BaCdZn2 (R3m)

This crystal was derived from BaMgZn2 (R3m) by replacing Mg by Cd.

r2SCAN: meta-GGA DFT (our DFT code), gave the structure
HSE06: hybrid DFT (our DFT code), relaxed for itself
PBEsol: plane-wave DFT (our DFT code), relaxed for itself
RPA@r2SCAN: random-phase approximation (VASP), at the r2SCAN geometry

Computing times, on virtual CPUs of a shared AMD EPYC server
Method | k-points | One run
r2SCAN (our DFT code) | 10×10×10 | 70 s on 1 CPU
r2SCAN (GPAW) | 10×10×10 | not given
PBEsol (our DFT code) | 10×10×10 | 46 s on 1 CPU
OFR2 (VASP) | 10×10×10 | not given
r2SCAN+SOC (our DFT code) | 10×10×10 | 2.5 min on 1 CPU
HISS (our DFT code) | 8×8×8 | 54 s on 6 CPUs
HSE06 (our DFT code) | 8×8×8 | 54 s on 6 CPUs
RPA@r2SCAN (VASP) | n/a | not given
One run is the wall time to compute the 4-atom cell from scratch, at fixed geometry with those k-points, plus any analysis of its bands, orbitals and charges, which differs between methods. The RPA's time for a cell covers about twenty starts of its program, on the primitive cell and several k-meshes, which count as one run.

The RPA's numerical error is about 5 meV per atom in a crystal with a clear gap and 15 in one without, or at times three times that, so it doesn't resolve smaller differences. HSE06 tends to make a metal's bands too wide and its moments too large, so a GGA is often nearer to measurement. The density of states is a broadened average over interpolated bands, and can be 20% or more from the value at the Fermi level itself.

Property | Method and value
Formation energy (eV/atom) | r2SCAN gives −0.208, HSE06 gives −0.178, PBEsol gives −0.166, RPA@r2SCAN gives −0.180
Volume per atom (Å³) | r2SCAN gives 26.90, HSE06 gives 27.98, PBEsol gives 25.83
Bulk modulus (GPa) | PBEsol gives 39
Density of states at E_F (states/eV per atom) | r2SCAN gives 0.70, HSE06 gives 0.59, PBEsol gives 0.74
Shear modulus (GPa) | PBEsol gives 17
Debye temperature from elasticity (K) | PBEsol gives 188
Highest phonon at Γ (cm⁻¹) | HSE06 gives 152, PBEsol gives 171

It has no band gap in r2SCAN. It has none in HISS or HSE06 either.

At 0 K, PBEsol finds no imaginary vibration at the zone centre.

The crystal is trigonal (R3m). Its primitive cell in POSCAR format:
BaCdZn2
1.0
0 3.9181 -2.2621
0 0 -4.5242
-6.0692 -1.306 2.2621
Cd Zn Ba
1 2 1
Direct
0.8088 0.8088 0.4263
0.5254 0.5254 0.5764
0.2015 0.2015 0.6046
0.0038 0.0038 0.0113